Relaxed structures: YPd2Si

Films of YPd2Si with (100) faces were cut to different thicknesses. Each has the bulk's composition, and bare surfaces. The in-plane lattice was held at the bulk's, and all atoms relaxed.

YPd2Si (Pnma), relaxed in r2SCAN:
{"group": "Pnma", "cell": {"a": 7.335, "b": 6.931, "c": 5.514}, "sites": [["Pd", "8d", 0.1764, 0.5522, 0.406], ["Si", "4c", 0.1233, 0.25, 0.6428], ["Y", "4c", 0.0291, 0.75, 0.8578]]}

YPd2Si (Pnma), relaxed in PBEsol:
{"group": "Pnma", "cell": {"a": 7.264, "b": 6.903, "c": 5.457}, "sites": [["Pd", "8d", 0.1769, 0.5524, 0.4054], ["Si", "4c", 0.1216, 0.25, 0.6408], ["Y", "4c", 0.0286, 0.75, 0.8606]]}

The (100) surface of YPd2Si (Pnma), 3.6 Å film, relaxed in r2SCAN:
8
Lattice="6.931 0 0 0 5.5149 0 0 0 15.5699" pbc="T T F"
Pd 0.266 3.626 6.735
Pd 3.2 3.626 6.735
Si 5.198 2.074 6.984
Y 1.733 0.715 7.156
Y 5.198 4.8 8.414
Si 1.733 3.441 8.586
Pd 3.731 1.889 8.835
Pd 6.665 1.889 8.835

The (100) surface of YPd2Si (Pnma), 3.6 Å film, relaxed in PBEsol:
8
Lattice="6.903 0 0 0 5.4565 0 0 0 15.5699" pbc="T T F"
Pd 0.28 3.595 6.748
Pd 3.172 3.595 6.748
Si 5.177 2.074 6.956
Y 1.726 0.718 7.156
Y 5.177 4.739 8.414
Si 1.726 3.382 8.614
Pd 3.731 1.861 8.822
Pd 6.623 1.861 8.822

The (100) surface of YPd2Si (Pnma), 7.3 Å film, relaxed in r2SCAN:
16
Lattice="6.931 0 0 0 5.5149 0 0 0 19.2011" pbc="T T F"
Pd 0.355 3.288 6.657
Pd 3.11 3.288 6.657
Si 5.198 1.997 6.881
Y 1.733 0.789 7.459
Y 5.198 4.777 7.986
Si 1.733 3.541 8.617
Pd 3.827 2.189 9.141
Pd 6.569 2.189 9.141
Pd 0.362 4.947 10.06
Pd 3.104 4.947 10.06
Si 5.198 0.783 10.584
Y 1.733 2.02 11.215
Y 5.198 3.547 11.742
Si 1.733 4.755 12.32
Pd 3.821 0.531 12.544
Pd 6.576 0.531 12.544

The (100) surface of YPd2Si (Pnma), 7.3 Å film, relaxed in PBEsol:
16
Lattice="6.903 0 0 0 5.4565 0 0 0 19.2011" pbc="T T F"
Pd 0.357 3.264 6.681
Pd 3.095 3.264 6.681
Si 5.177 1.999 6.916
Y 1.726 0.753 7.48
Y 5.177 4.738 7.994
Si 1.726 3.476 8.636
Pd 3.814 2.167 9.147
Pd 6.541 2.167 9.147
Pd 0.362 4.895 10.054
Pd 3.089 4.895 10.054
Si 5.177 0.748 10.565
Y 1.726 2.01 11.207
Y 5.177 3.481 11.721
Si 1.726 4.727 12.285
Pd 3.808 0.536 12.52
Pd 6.546 0.536 12.52

The (100) surface of YPd2Si (Pnma), 10.9 Å film, relaxed in r2SCAN:
24
Lattice="6.931 0 0 0 5.5149 0 0 0 22.8323" pbc="T T F"
Pd 0.36 3.308 6.644
Pd 3.106 3.308 6.644
Si 5.198 1.96 6.885
Y 1.733 0.802 7.42
Y 5.198 4.745 7.964
Si 1.733 3.575 8.619
Pd 3.82 2.17 9.104
Pd 6.576 2.17 9.104
Pd 0.368 4.975 10.118
Pd 3.098 4.975 10.118
Si 5.198 0.727 10.529
Y 1.733 2.02 11.204
Y 5.198 3.495 11.629
Si 1.733 4.788 12.304
Pd 3.833 0.54 12.715
Pd 6.563 0.54 12.715
Pd 0.355 3.345 13.728
Pd 3.111 3.345 13.728
Si 5.198 1.94 14.214
Y 1.733 0.77 14.868
Y 5.198 4.713 15.412
Si 1.733 3.555 15.948
Pd 3.825 2.207 16.188
Pd 6.571 2.207 16.188

The (100) surface of YPd2Si (Pnma), 10.9 Å film, relaxed in PBEsol:
24
Lattice="6.903 0 0 0 5.4565 0 0 0 22.8323" pbc="T T F"
Pd 0.36 3.291 6.687
Pd 3.092 3.291 6.687
Si 5.177 1.974 6.927
Y 1.726 0.774 7.452
Y 5.177 4.72 7.995
Si 1.726 3.516 8.654
Pd 3.806 2.154 9.127
Pd 6.548 2.154 9.127
Pd 0.366 4.928 10.123
Pd 3.086 4.928 10.123
Si 5.177 0.718 10.55
Y 1.726 2.005 11.214
Y 5.177 3.452 11.619
Si 1.726 4.739 12.282
Pd 3.817 0.529 12.71
Pd 6.537 0.529 12.71
Pd 0.355 3.302 13.706
Pd 3.097 3.302 13.706
Si 5.177 1.94 14.179
Y 1.726 0.736 14.838
Y 5.177 4.683 15.381
Si 1.726 3.483 15.906
Pd 3.811 2.165 16.145
Pd 6.543 2.165 16.145
